Relaxed structures: TaNbCo6

Hydrostatic pressure was applied to TaNbCo6. The atoms and the lattice relaxed at each pressure.

TaNbCo6 (P4/mmm), at 4 GPa, relaxed in PBE (GPAW):
{"group": "P4/mmm", "cell": {"a": 3.618, "c": 7.236}, "sites": [["Co", "1c", 0.5, 0.5, 0], ["Co", "1d", 0.5, 0.5, 0.5], ["Co", "4i", 0, 0.5, 0.2506], ["Nb", "1b", 0, 0, 0.5], ["Ta", "1a", 0, 0, 0]]}

TaNbCo6 (P4/mmm), at 8 GPa, relaxed in PBE (GPAW):
{"group": "P4/mmm", "cell": {"a": 3.6, "c": 7.2}, "sites": [["Co", "1c", 0.5, 0.5, 0], ["Co", "1d", 0.5, 0.5, 0.5], ["Co", "4i", 0, 0.5, 0.2507], ["Nb", "1b", 0, 0, 0.5], ["Ta", "1a", 0, 0, 0]]}

TaNbCo6 (P4/mmm), at 12 GPa, relaxed in PBE (GPAW):
{"group": "P4/mmm", "cell": {"a": 3.583, "c": 7.167}, "sites": [["Co", "1c", 0.5, 0.5, 0], ["Co", "1d", 0.5, 0.5, 0.5], ["Co", "4i", 0, 0.5, 0.2507], ["Nb", "1b", 0, 0, 0.5], ["Ta", "1a", 0, 0, 0]]}

TaNbCo6 (P4/mmm), at 16 GPa, relaxed in PBE (GPAW):
{"group": "P4/mmm", "cell": {"a": 3.568, "c": 7.135}, "sites": [["Co", "1c", 0.5, 0.5, 0], ["Co", "1d", 0.5, 0.5, 0.5], ["Co", "4i", 0, 0.5, 0.2508], ["Nb", "1b", 0, 0, 0.5], ["Ta", "1a", 0, 0, 0]]}
